RbSc5Se8 (C2/m)

RbSc5Se8 was built from RbSc5Te8 (C2/m) by replacing Te by Se.

How was it computed?
VASP relaxed the cell in r2SCAN, with PBE PAW potentials (Sc_sv, Se, Rb_sv), a 450 eV cutoff, Gaussian smearing of 0.02 eV. That geometry also served for the hybrid HSE06 (VASP). A copy was also relaxed with PBEsol (VASP).

Computing times, on virtual CPUs of a shared Intel Xeon server
Method | k-points | One run
r2SCAN (VASP) | 6×3×6 | 3.6 min on 8 CPUs
PBEsol (VASP) | 6×3×6 | 3.3 min on 4 CPUs
M06-HF (VASP) | 3×2×3 | 24 min on 16 CPUs
HSE06 (VASP) | 3×2×3 | 12 min on 16 CPUs
One run is the wall time to compute the 14-atom cell from scratch, at fixed geometry with those k-points, plus any analysis of its bands, orbitals and charges, which differs between methods.

Where are the atoms?
{"space_group": "C2/m (No. 12)", "abc_angstrom": [19.984, 3.896, 9.634], "angles": [90, 104.53, 90], "sites": [["Sc", "2d", 0, 0.5, 0.5], ["Sc", "4i", 0.1561, 0, 0.4664], ["Sc", "4i", 0.7953, 0, 0.1569], ["Rb", "2a", 0, 0, 0], ["Se", "4i", 0.0769, 0, 0.6555], ["Se", "4i", 0.265, 0, 0.3457], ["Se", "4i", 0.3328, 0, 0.0068], ["Se", "4i", 0.5836, 0, 0.3161]]}

What does the calculation predict?
Band gap (eV): r2SCAN gives 1.43, HSE06 gives 1.99, PBEsol gives 0.85
Formation energy (eV/atom): r2SCAN gives −1.965, PBEsol gives −1.703
Volume per atom (Å³): r2SCAN gives 25.93, PBEsol gives 24.86
Harmonic-mean hole mass (m_e): r2SCAN gives 0.38, PBEsol gives 0.32

In r2SCAN the gap is indirect; the valence edge is mainly Se p; the conduction edge is mainly Sc d. M06-HF typically makes a semiconductor's gap 4.5 eV too wide. The hybrid M06-HF in the program VASP disagrees on the band gap, giving 6.87 eV. mBJ in the program VASP has no result, as it failed a test of convergence.

What is known of its stability?
At 0 K, the machine-learned potential PET-OMat-S finds a vibration that is very soft or unstable.